Crystal record: SrY2H8 (P4/mmm)

This crystal was derived from SrY2F8 (P4/mmm) by replacing F by H.

r2SCAN: meta-GGA DFT (VASP), gave the structure
HSE06: hybrid DFT (VASP), relaxed for itself
PBEsol: plane-wave DFT (VASP), relaxed for itself

Computing times, on virtual CPUs of a shared Intel Xeon server
Method | k-points | One run
r2SCAN (VASP) | 6×6×5 | not given
r2SCAN (GPAW) | 6×6×5 | 3.3 min on 2 CPUs
PBEsol (VASP) | 6×6×5 | not given
mBEEF (VASP) | 6×6×5 | not given
HSE06 (VASP) | 3×3×3 | not given
One run is the wall time to compute the 11-atom cell from scratch, at fixed geometry with those k-points, plus any analysis of its bands, orbitals and charges, which differs between methods. Semilocal runs correct the energies, forces and stresses of HSE06 (VASP) for a coarse k-mesh, and a single run's time leaves them out.

A machine-learned potential finds that this structure, once disturbed, distorts and gains at least 11 meV per atom. The HSE06 k-mesh is coarse, which can put its gap about 0.1 eV off.

The crystal is tetragonal (P4/mmm). Its primitive cell in JSON:
{"lattice_angstrom": [[5.2741, 0.0, 0.0], [0.0, 5.2741, 0.0], [0.0, 0.0, 5.8296]], "species": ["H", "H", "H", "H", "H", "H", "H", "H", "Sr", "Y", "Y"], "fractional": [[0.243, 0.243, 0.2905], [0.757, 0.757, 0.7095], [0.757, 0.243, 0.2905], [0.243, 0.757, 0.7095], [0.757, 0.757, 0.2905], [0.243, 0.243, 0.7095], [0.243, 0.757, 0.2905], [0.757, 0.243, 0.7095], [0.0, 0.0, 0.0], [0.0, 0.5, 0.5], [0.5, 0.0, 0.5]]}

Band gap (eV): r2SCAN gives 0.00, HSE06 gives 0.36, PBEsol gives 0.00
Formation energy (eV/atom): r2SCAN gives −0.498, HSE06 gives −0.476, PBEsol gives −0.412
Volume per atom (Å³): r2SCAN gives 14.74, HSE06 gives 14.78, PBEsol gives 14.32
Bulk modulus (GPa): r2SCAN gives 43, PBEsol gives 42
Harmonic-mean electron mass (m_e): HSE06 gives 0.565
Harmonic-mean hole mass (m_e): HSE06 gives 0.29

It has no band gap in r2SCAN.

At 0 K, PBEsol finds it unstable, with imaginary vibration at the zone centre (down to 1004i cm⁻¹).